Relaxed structures: Pb3Se2Te

One point defect at a time was put into Pb3Se2Te: Te vacancy; Se-on-Pb antisite (site 1 of 2); Pb vacancy (site 2 of 2). The perfect cell has 30 atoms. Its lattice was held, and the atoms relaxed.

Pb3Se2Te (Immm), relaxed in r2SCAN (VASP):
{"group": "Immm", "cell": {"a": 4.448, "b": 6.321, "c": 13.354}, "sites": [["Pb", "2c", 0, 0, 0.5], ["Pb", "4i", 0, 0, 0.1768], ["Se", "4j", 0, 0.5, 0.1636], ["Te", "2b", 0, 0.5, 0.5]]}

A neutral Te vacancy in Pb3Se2Te (Immm), 30-atom cell, relaxed in r2SCAN (VASP):
{"group": "C2/m", "cell": {"a": 14.766, "b": 13.354, "c": 10.913, "beta": 119.26}, "sites": [["Pb", "2a", 0, 0, 0], ["Pb", "4g", 0, 0.3222, 0], ["Pb", "4i", 0.0941, 0.5, 0.3909], ["Pb", "4i", 0.1839, 0, 0.777], ["Pb", "8j", 0.0984, 0.175, 0.4018], ["Pb", "8j", 0.2004, 0.3245, 0.7997], ["Se", "4h", 0, 0.3382, 0.5], ["Se", "8j", 0.0995, 0.1608, 0.8935], ["Se", "8j", 0.1966, 0.3308, 0.3038], ["Te", "4i", 0.1111, 0.5, 0.9211], ["Te", "4i", 0.2022, 0, 0.3053]]}

A neutral Te vacancy in Pb3Se2Te (Immm), 30-atom cell, relaxed in PBEsol (VASP):
{"group": "C2/m", "cell": {"a": 14.574, "b": 13.185, "c": 10.771, "beta": 119.27}, "sites": [["Pb", "2a", 0, 0, 0], ["Pb", "4g", 0, 0.3207, 0], ["Pb", "4i", 0.0928, 0.5, 0.3894], ["Pb", "4i", 0.1842, 0, 0.774], ["Pb", "8j", 0.0985, 0.1753, 0.4015], ["Pb", "8j", 0.2003, 0.3249, 0.8004], ["Se", "4h", 0, 0.3385, 0.5], ["Se", "8j", 0.0998, 0.1603, 0.8938], ["Se", "8j", 0.1968, 0.3319, 0.304], ["Te", "4i", 0.1122, 0.5, 0.9236], ["Te", "4i", 0.2029, 0, 0.306]]}

A neutral Se-on-Pb antisite (site 1 of 2) in Pb3Se2Te (Immm), 30-atom cell, relaxed in r2SCAN (VASP):
30
Lattice="6.6723 3.1604 -6.6768 6.6723 3.1604 6.6768 8.8964 -6.3208 0" pbc="T T T"
Se 11.119 -0.128 -4.415
Pb 15.57 -3.151 -4.337
Pb 8.822 -0.002 -2.493
Pb 13.345 0 -2.507
Pb 17.868 0.002 -2.493
Pb 4.488 -0.07 -2.383
Se 13.32 -3.151 -2.106
Se 8.907 -3.15 -2.127
Se 13.37 3.151 -2.106
Se 8.896 3.16 -2.028
Pb 6.672 -3.16 -0.143
Pb 11.075 -3.192 -0.091
Pb 15.614 3.192 -0.091
Te 2.224 0 0.05
Pb 6.703 3.113 -0.008
Pb 11.089 3.208 -0.008
Te 6.692 -0.014 0.077
Te 11.25 0.011 0.124
Te 15.439 -0.011 0.124
Te 19.997 0.014 0.077
Se 13.345 0 1.637
Se 13.305 -3.458 2.32
Se 8.898 -3.032 2.262
Pb 4.447 -0.009 2.34
Se 8.896 3.16 2.253
Se 13.385 3.458 2.32
Pb 8.863 0.002 2.453
Pb 17.826 -0.002 2.453
Pb 15.529 -3.09 4.294
Se 11.11 -0.01 4.55

A neutral Se-on-Pb antisite (site 1 of 2) in Pb3Se2Te (Immm), 30-atom cell, relaxed in PBEsol (VASP):
30
Lattice="6.5857 3.1189 -6.5926 6.5857 3.1189 6.5926 8.7809 -6.2379 0" pbc="T T T"
Se 10.984 -0.103 -4.384
Pb 15.38 -3.108 -4.281
Pb 4.452 -0.06 -2.361
Pb 8.722 0.004 -2.441
Pb 13.171 0 -2.426
Pb 17.62 -0.004 -2.441
Se 8.719 -3.103 -2.179
Se 13.169 -3.113 -2.077
Se 13.174 3.113 -2.077
Se 8.781 3.119 -2.04
Pb 6.586 -3.119 -0.089
Pb 10.904 -3.147 -0.093
Pb 15.438 3.147 -0.093
Te 2.195 0 -0.006
Te 6.614 -0.007 0.044
Te 19.729 0.007 0.044
Pb 6.603 3.083 0.018
Pb 10.959 3.154 0.018
Te 11.135 0.001 0.197
Te 15.207 -0.001 0.197
Se 13.171 0 1.834
Se 13.091 -3.372 2.212
Se 8.772 -3.016 2.209
Se 8.781 3.119 2.211
Se 13.252 3.372 2.212
Pb 4.377 -0.011 2.311
Pb 8.754 0.008 2.418
Pb 17.589 -0.008 2.418
Pb 15.305 -3.059 4.231
Se 11.038 -0.016 4.413

A neutral Pb vacancy (site 2 of 2) in Pb3Se2Te (Immm), 30-atom cell, relaxed in r2SCAN (VASP):
{"group": "C2/m", "cell": {"a": 14.766, "b": 13.354, "c": 10.913, "beta": 119.26}, "sites": [["Pb", "4h", 0, 0.1802, 0.5], ["Pb", "4i", 0.1105, 0, 0.9178], ["Pb", "4i", 0.1974, 0.5, 0.3075], ["Pb", "8j", 0.0981, 0.3248, 0.8919], ["Pb", "8j", 0.1994, 0.1776, 0.3004], ["Se", "4g", 0, 0.1612, 0], ["Se", "8j", 0.1046, 0.331, 0.3957], ["Se", "8j", 0.1996, 0.1628, 0.7997], ["Te", "2b", 0, 0.5, 0], ["Te", "4i", 0.0978, 0, 0.4003], ["Te", "4i", 0.1875, 0.5, 0.7887]]}

A neutral Pb vacancy (site 2 of 2) in Pb3Se2Te (Immm), 30-atom cell, relaxed in PBEsol (VASP):
{"group": "C2/m", "cell": {"a": 14.574, "b": 13.185, "c": 10.771, "beta": 119.27}, "sites": [["Pb", "4h", 0, 0.1809, 0.5], ["Pb", "4i", 0.112, 0, 0.9198], ["Pb", "4i", 0.1988, 0.5, 0.3073], ["Pb", "8j", 0.0982, 0.3245, 0.893], ["Pb", "8j", 0.1997, 0.1766, 0.3012], ["Se", "4g", 0, 0.1621, 0], ["Se", "8j", 0.1045, 0.3325, 0.3975], ["Se", "8j", 0.2004, 0.1615, 0.8005], ["Te", "2b", 0, 0.5, 0], ["Te", "4i", 0.0956, 0, 0.3979], ["Te", "4i", 0.1841, 0.5, 0.7825]]}
